Relaxed structures: Sr2BiTaO6

In Sr2BiTaO6, every Sr atom was replaced by Ca, Ba or Pb. Each began in the structure of Sr2BiTaO6, and the atoms and the lattice relaxed within its symmetry.

Sr2BiTaO6 (I4/m), unstable to distortion according to a learned potential, relaxed in LDA (VASP):
{"group": "I4/m", "cell": {"a": 5.796, "c": 8.508}, "sites": [["Bi", "2a", 0, 0, 0], ["O", "4e", 0, 0, 0.2676], ["O", "8h", 0.1517, 0.6941, 0.5], ["Sr", "4d", 0, 0.5, 0.25], ["Ta", "2b", 0, 0, 0.5]]}

Ca2BiTaO6 (I4/m), unstable to distortion according to a learned potential, relaxed in LDA (VASP):
{"group": "I4/m", "cell": {"a": 5.707, "c": 8.36}, "sites": [["Bi", "2a", 0, 0, 0], ["Ca", "4d", 0, 0.5, 0.25], ["O", "4e", 0, 0, 0.2663], ["O", "8h", 0.1384, 0.6818, 0.5], ["Ta", "2b", 0, 0, 0.5]]}

Ba2BiTaO6 (I4/m), relaxed in LDA (VASP):
{"group": "I4/m", "cell": {"a": 5.961, "c": 8.61}, "sites": [["Ba", "4d", 0, 0.5, 0.25], ["Bi", "2a", 0, 0, 0], ["O", "4e", 0, 0, 0.2692], ["O", "8h", 0.1787, 0.7194, 0.5], ["Ta", "2b", 0, 0, 0.5]]}

Ba2BiTaO6 (I4/m), held on the lattice of Sr2BiTaO6, relaxed in LDA (VASP):
{"group": "I4/m", "cell": {"a": 5.796, "c": 8.508}, "sites": [["Ba", "4d", 0, 0.5, 0.25], ["Bi", "2a", 0, 0, 0], ["O", "4e", 0, 0, 0.2683], ["O", "8h", 0.1719, 0.7101, 0.5], ["Ta", "2b", 0, 0, 0.5]]}
